Pt2NiIn (P4/mmm)

Pt2NiIn was modelled from Pd2AuIn (P4/mmm) by replacing Pd by Pt, then replacing Au by Ni.

We optimised the atoms and lattice with plane-wave r2SCAN in our DFT code, keeping the symmetry. For comparison we relaxed it with the hybrid HSE06 (our DFT code), PBEsol (our DFT code) and the machine-learned potential PET-OMat-S.

Computing times, on virtual CPUs of a shared AMD EPYC server
Method | k-points | One run
r2SCAN (our DFT code) | 9×9×9 | 63 s on 1 CPU
PBEsol (our DFT code) | 9×9×9 | 38 s on 1 CPU
r2SCAN+SOC (VASP) | 9×9×9 | not given
MS1 (VASP) | 9×9×9 | not given
r2SCAN (our DFT code, second run) | 9×9×9 | 72 s on 1 CPU
HSE06 (our DFT code) | 7×7×7 | 36 s on 4 CPUs
PET-OMat-S | n/a | 1.5 s on 1 CPU
PBEsol+DMFT (w2dynamics) | 14×14×14 | not given
One run is the wall time to compute the 4-atom cell from scratch, at fixed geometry with those k-points, plus any analysis of its bands, orbitals and charges, which differs between methods. DMFT's k-points and times are for primitive cells, which can have fewer atoms, and one run covers its bands and all the iterations of its loop.

r2SCAN tends to overstate a metal's moments. The Fermi velocity is from interpolated bands, which at times puts it 10 to 20% too low. HSE06 tends to make a metal's bands too wide and its moments too large, so a GGA is often nearer to measurement. The density of states is a broadened average over interpolated bands, and can be 20% or more from the value at the Fermi level itself. The spins were started parallel, and another order may lie lower.

data_Pt2NiIn
_symmetry_space_group_name_H-M 'P4/mmm'
_symmetry_Int_Tables_number 123
_cell_length_a 3.976
_cell_length_b 3.976
_cell_length_c 3.838
_cell_angle_alpha 90
_cell_angle_beta 90
_cell_angle_gamma 90
loop_
_atom_site_label
_atom_site_fract_x
_atom_site_fract_y
_atom_site_fract_z
Pt1 0 0.5 0.5
In1 0.5 0.5 0
Ni1 0 0 0

Property | r2SCAN | HSE06 | PBEsol | PET-OMat-S
Formation energy (eV/atom) | −0.363 | −0.513 | −0.306 | −0.305
Spin moment per atom (μB) | 0.21 | 0.31 | 0.15 | n/a
Volume per atom (Å³) | 15.17 | 15.35 | 14.90 | 15.52
Bulk modulus (GPa) | n/a | 189 | 210 | 177
Density of states at E_F (states/eV per atom) | 0.55 | 0.32 | 0.79 | n/a
Shear modulus (GPa) | n/a | n/a | 78 | 61
Debye temperature from elasticity (K) | n/a | n/a | 303 | 271
Highest phonon at Γ (cm⁻¹) | 201 | 196 | 205 | 193
Mean Fermi velocity (10⁵ m/s) | 3.9 | n/a | 3.2 | n/a

It has no band gap in r2SCAN, and the states at the Fermi level are mainly Ni d and Pt d. It has none in HSE06 either. Dynamical mean-field theory (PBEsol+DMFT in w2dynamics; U = 8.5 eV and J = 0.93 eV on Ni d) describes the paramagnet at 600 K. Such results depend on U and J. The paramagnet is a Fermi liquid. It has a mass enhancement of 2.2 and no large unscreened d moment.

At 0 K, r2SCAN finds no imaginary vibration at the zone centre.